Relaxed structures: Ti3IrPdIn3

In Ti3IrPdIn3, one Ti atom in 9 was replaced by Mn, Zr or Mo. All runs used one cell of 24 atoms, in which the atoms and the lattice relaxed.

Ti3IrPdIn3 (P-6), relaxed in r2SCAN:
{"group": "P-6", "cell": {"a": 7.358, "c": 3.057}, "sites": [["In", "3k", 0.0999, 0.4236, 0.5], ["Ir", "1f", "2/3", "1/3", 0.5], ["Pd", "1b", 0, 0, 0.5], ["Ti", "3j", 0.3488, 0.2643, 0]]}

Ti3IrPdIn3 (P-6), relaxed in HSE06:
{"group": "P-6", "cell": {"a": 7.328, "c": 3.064}, "sites": [["In", "3k", 0.1, 0.6757, 0.5], ["Ir", "1f", "2/3", "1/3", 0.5], ["Pd", "1b", 0, 0, 0.5], ["Ti", "3j", 0.3493, 0.087, 0]]}

Ti3IrPdIn3 (P-6), relaxed in HSE12:
{"group": "P-6", "cell": {"a": 7.306, "c": 3.068}, "sites": [["In", "3k", 0.1, 0.4251, 0.5], ["Ir", "1f", "2/3", "1/3", 0.5], ["Pd", "1b", 0, 0, 0.5], ["Ti", "3j", 0.3486, 0.2606, 0]]}

Mn substituting for Ti in Ti3IrPdIn3 (P-6), 1 in 9, spin-polarized, relaxed in r2SCAN:
24
Lattice="7.3604 0.0129 0 -3.669 6.3507 0 0 0 9.1927" pbc="T T T"
Ti 0.661 2.02 0
Ti -2.235 4.775 0
Mn 1.54 5.928 0
Ir 0.025 0.005 1.545
In 2.864 0.576 1.542
In 5.44 2.179 1.536
In 2.756 3.618 1.51
Pd 0.001 4.227 1.56
Ti 1.628 5.921 3.038
Ti 0.651 2.017 3.063
Ti -2.255 4.786 3.062
In 2.868 0.578 4.596
In 5.434 2.193 4.596
In 2.752 3.603 4.596
Pd 0.009 4.237 4.596
Ir 3.687 6.359 4.596
Ti 0.651 2.017 6.13
Ti -2.255 4.786 6.13
Ti 1.628 5.921 6.154
Ir 0.025 0.005 7.648
Pd 0.001 4.227 7.632
In 2.864 0.576 7.651
In 5.44 2.179 7.657
In 2.756 3.618 7.683

Mn substituting for Ti in Ti3IrPdIn3 (P-6), 1 in 9, spin-polarized, relaxed in PBEsol:
24
Lattice="7.3219 0.0133 0 -3.6495 6.3202 0 0 0 9.0432" pbc="T T T"
Ti 0.686 2.019 0
Ti -2.219 4.73 0
Mn 1.535 5.949 0
Ir 0.015 0.001 1.504
In 2.85 0.568 1.508
In 5.416 2.165 1.504
In 2.737 3.613 1.479
Pd 0.007 4.211 1.511
Ti 0.662 2.009 3.008
Ti -2.25 4.742 3.008
Ti 1.603 5.898 2.984
In 2.845 0.569 4.522
In 5.408 2.176 4.522
In 2.736 3.587 4.522
Pd 0.009 4.217 4.522
Ir 3.666 6.324 4.522
Ti 0.662 2.009 6.035
Ti -2.25 4.742 6.035
Ti 1.603 5.898 6.059
Ir 0.015 0.001 7.539
In 2.85 0.568 7.536
In 5.416 2.165 7.539
Pd 0.007 4.211 7.532
In 2.737 3.613 7.564

Mn substituting for Ti in Ti3IrPdIn3 (P-6), 1 in 9, spin-polarized, relaxed in HSE06 (doubtful: the cells may be in different spin or electronic states, so their differences needn't come from the stated change):
24
Lattice="7.3357 0.016 0 -3.654 6.3496 0 0 0 9.2113" pbc="T T T"
Ti 0.626 2.021 0
Ti -2.228 4.797 0
Mn 1.525 5.899 0
In 5.42 2.174 1.543
In 2.763 3.614 1.515
Ir 0.03 0.003 1.565
In 2.842 0.585 1.552
Pd -0.003 4.224 1.577
Ti 1.642 5.909 3.049
Ti 0.632 2.027 3.072
Ti -2.229 4.801 3.068
In 2.851 0.586 4.606
In 5.42 2.189 4.606
In 2.76 3.607 4.606
Pd 0.015 4.242 4.606
Ir 3.682 6.358 4.606
Ti 0.632 2.027 6.139
Ti -2.229 4.801 6.143
Ti 1.642 5.909 6.163
Ir 0.03 0.003 7.646
Pd -0.003 4.224 7.635
In 2.842 0.585 7.66
In 5.42 2.174 7.668
In 2.763 3.614 7.696

Mn substituting for Ti in Ti3IrPdIn3 (P-6), 1 in 9, spin-polarized, relaxed in HSE12 (doubtful: the cells may be in different spin or electronic states, so their differences needn't come from the stated change):
24
Lattice="7.3428 0.0039 0 -3.6681 6.3527 0 0 0 9.2506" pbc="T T T"
Ti 0.605 2.029 0
Ti -2.229 4.807 0
Mn 1.522 5.882 0
In 2.84 0.575 1.545
In 2.764 3.612 1.529
Ir 0.025 0.002 1.577
In 5.42 2.163 1.551
Pd -0.004 4.22 1.589
Ti 0.618 2.025 3.091
Ti -2.222 4.816 3.08
Ti 1.625 5.885 3.069
In 2.855 0.59 4.625
In 5.425 2.171 4.625
In 2.758 3.608 4.625
Pd 0.001 4.242 4.625
Ir -3.66 6.344 4.625
Ti 0.618 2.025 6.16
Ti -2.222 4.816 6.17
Ti 1.625 5.885 6.182
Ir 0.025 0.002 7.674
In 2.84 0.575 7.705
In 5.42 2.163 7.7
In 2.764 3.612 7.722
Pd -0.004 4.22 7.661

Zr substituting for Ti in Ti3IrPdIn3 (P-6), 1 in 9, relaxed in r2SCAN:
24
Lattice="7.3146 -0.0162 0 -3.6713 6.311 0 0 0 9.5269" pbc="T T T"
Ti 0.585 2.128 0
Ti -2.13 4.749 0
Zr 1.423 5.711 0
Ir 0.024 0.006 1.522
In 2.809 0.587 1.617
In 5.394 2.148 1.59
In 2.75 3.544 1.618
Pd -0.026 4.192 1.912
Ti 0.626 1.933 3.165
Ti -2.298 4.813 3.165
Ti 1.672 5.869 3.187
Ir 0.001 0.003 4.763
In 2.875 0.545 4.763
In 5.406 2.194 4.763
In 2.701 3.542 4.763
Pd -0.001 4.207 4.763
Ti 1.672 5.869 6.34
Ti 0.626 1.933 6.362
Ti -2.298 4.813 6.362
Pd -0.026 4.192 7.615
In 2.809 0.587 7.91
In 5.394 2.148 7.937
In 2.75 3.544 7.909
Ir 0.024 0.006 8.005

Zr substituting for Ti in Ti3IrPdIn3 (P-6), 1 in 9, relaxed in PBEsol:
24
Lattice="7.2757 -0.0145 0 -3.6504 6.2767 0 0 0 9.4092" pbc="T T T"
Ti 0.597 2.128 0
Ti -2.114 4.706 0
Zr 1.411 5.69 0
Ir 0.024 0.005 1.506
In 2.791 0.583 1.594
In 5.369 2.134 1.57
In 2.736 3.531 1.595
Pd -0.024 4.169 1.885
Ti 0.637 1.93 3.126
Ti -2.288 4.769 3.126
Ti 1.649 5.848 3.147
Ir 0 0.003 4.705
In 2.855 0.541 4.705
In 5.379 2.181 4.705
In 2.687 3.528 4.705
Pd -0.001 4.183 4.705
Ti 0.637 1.93 6.283
Ti -2.288 4.769 6.284
Ti 1.649 5.848 6.262
Pd -0.024 4.169 7.524
In 2.791 0.583 7.815
In 5.369 2.134 7.839
In 2.736 3.531 7.814
Ir 0.024 0.005 7.903

Zr substituting for Ti in Ti3IrPdIn3 (P-6), 1 in 9, relaxed in HSE06:
24
Lattice="7.293 -0.0193 0 -3.6631 6.2993 0 0 0 9.5193" pbc="T T T"
Ti 0.567 2.111 0
Ti -2.137 4.763 0
Zr 1.425 5.693 0
Ir 0.022 0.006 1.53
In 2.8 0.587 1.613
In 5.375 2.135 1.588
In 2.745 3.537 1.614
Pd -0.029 4.182 1.909
Ti 0.611 1.934 3.163
Ti -2.279 4.815 3.163
Ti 1.668 5.839 3.187
Ir 0.004 0.003 4.76
In 2.861 0.548 4.76
In 5.39 2.177 4.76
In 2.702 3.538 4.76
Pd -0.003 4.196 4.76
Ti 1.668 5.839 6.332
Ti 0.611 1.934 6.356
Ti -2.279 4.815 6.356
Pd -0.029 4.182 7.611
In 2.8 0.587 7.907
In 5.375 2.135 7.931
In 2.745 3.537 7.906
Ir 0.022 0.006 7.989

Zr substituting for Ti in Ti3IrPdIn3 (P-6), 1 in 9, relaxed in HSE12:
24
Lattice="7.2777 -0.0203 0 -3.6564 6.2902 0 0 0 9.5107" pbc="T T T"
Ti 0.556 2.109 0
Ti -2.132 4.764 0
Zr 1.424 5.681 0
Ir 0.021 0.006 1.533
In 2.792 0.589 1.612
In 5.362 2.127 1.589
In 2.743 3.532 1.613
Pd -0.03 4.175 1.905
Ti 0.605 1.936 3.162
Ti -2.266 4.811 3.162
Ti 1.662 5.821 3.188
Ir 0.005 0.004 4.755
In 2.853 0.55 4.755
In 5.378 2.167 4.755
In 2.701 3.533 4.755
Pd -0.004 4.189 4.755
Ti 0.605 1.936 6.348
Ti -2.266 4.811 6.348
Ti 1.662 5.821 6.323
Pd -0.03 4.175 7.606
In 2.792 0.589 7.899
In 5.362 2.127 7.922
In 2.743 3.532 7.898
Ir 0.021 0.006 7.977

Mo substituting for Ti in Ti3IrPdIn3 (P-6), 1 in 9, relaxed in r2SCAN:
24
Lattice="7.4269 0.0271 0 -3.69 6.3769 0 0 0 9.0262" pbc="T T T"
Ti 0.687 2.049 0
Ti -2.243 4.791 0
Mo 1.517 6.065 0
Ir 0.064 0.002 1.496
In 2.888 0.593 1.503
In 5.492 2.205 1.502
In 2.771 3.668 1.477
Pd -0.016 4.223 1.486
Ti 1.622 5.976 2.908
Ti 0.696 2.001 3.009
Ti -2.263 4.769 3.008
In 2.909 0.568 4.513
In 5.501 2.186 4.513
In 2.77 3.658 4.513
Pd 0.02 4.248 4.513
Ir 3.748 6.384 4.513
Ti 0.696 2.001 6.018
Ti -2.263 4.769 6.019
Ti 1.622 5.976 6.118
Ir 0.064 0.002 7.53
In 2.888 0.593 7.523
In 5.492 2.205 7.525
In 2.771 3.668 7.549
Pd -0.016 4.223 7.54

Mo substituting for Ti in Ti3IrPdIn3 (P-6), 1 in 9, relaxed in PBEsol:
24
Lattice="7.3823 0.0233 0 -3.671 6.3436 0 0 0 8.9282" pbc="T T T"
Ti 0.694 2.045 0
Ti -2.229 4.751 0
Mo 1.501 6.025 0
Ir 0.056 0.002 1.478
In 2.862 0.589 1.487
In 5.461 2.186 1.484
In 2.76 3.647 1.464
Pd -0.012 4.204 1.472
Ti 1.596 5.942 2.883
Ti 0.696 2.004 2.977
Ti -2.247 4.732 2.974
In 2.882 0.566 4.464
In 5.468 2.168 4.464
In 2.758 3.639 4.464
Pd 0.02 4.226 4.464
Ir 3.718 6.348 4.464
Ti 0.696 2.004 5.952
Ti -2.247 4.732 5.954
Ti 1.596 5.942 6.045
In 2.862 0.589 7.441
In 5.461 2.186 7.444
Ir 0.056 0.002 7.45
In 2.76 3.647 7.465
Pd -0.012 4.204 7.456

Mo substituting for Ti in Ti3IrPdIn3 (P-6), 1 in 9, relaxed in HSE06:
24
Lattice="7.3982 0.031 0 -3.6723 6.3559 0 0 0 9.0357" pbc="T T T"
Ti 0.672 2.04 0
Ti -2.224 4.793 0
Mo 1.518 6.058 0
Ir 0.071 0.002 1.499
In 2.881 0.594 1.503
In 5.469 2.201 1.505
In 2.758 3.664 1.478
Pd -0.021 4.205 1.483
Ti 1.63 5.959 2.899
Ti 0.684 1.979 3.012
Ti -2.25 4.764 3.012
In 2.901 0.566 4.518
In 5.479 2.176 4.518
In 2.761 3.651 4.518
Pd 0.019 4.229 4.518
Ir -3.655 6.333 4.518
Ti 0.684 1.979 6.024
Ti -2.25 4.764 6.024
Ti 1.63 5.959 6.137
Ir 0.071 0.002 7.537
In 2.881 0.594 7.533
In 5.469 2.201 7.531
In 2.758 3.664 7.557
Pd -0.021 4.205 7.552

Mo substituting for Ti in Ti3IrPdIn3 (P-6), 1 in 9, relaxed in HSE12:
24
Lattice="7.3802 0.0319 0 -3.6625 6.3421 0 0 0 9.0372" pbc="T T T"
Ti 0.663 2.039 0
Ti -2.214 4.788 0
Mo 1.512 6.046 0
Ir 0.074 0.002 1.499
In 2.874 0.597 1.503
In 5.453 2.194 1.506
In 2.753 3.658 1.479
Pd -0.023 4.194 1.481
Ti 1.629 5.941 2.898
Ti 0.676 1.976 3.014
Ti -2.237 4.756 3.014
In 2.894 0.568 4.519
In 5.463 2.168 4.519
In 2.76 3.642 4.519
Pd 0.022 4.219 4.519
Ir -3.644 6.319 4.519
Ti 0.676 1.976 6.023
Ti -2.237 4.756 6.023
Ti 1.629 5.941 6.139
Ir 0.074 0.002 7.539
In 2.874 0.597 7.534
In 5.453 2.194 7.531
In 2.753 3.658 7.558
Pd -0.023 4.194 7.556
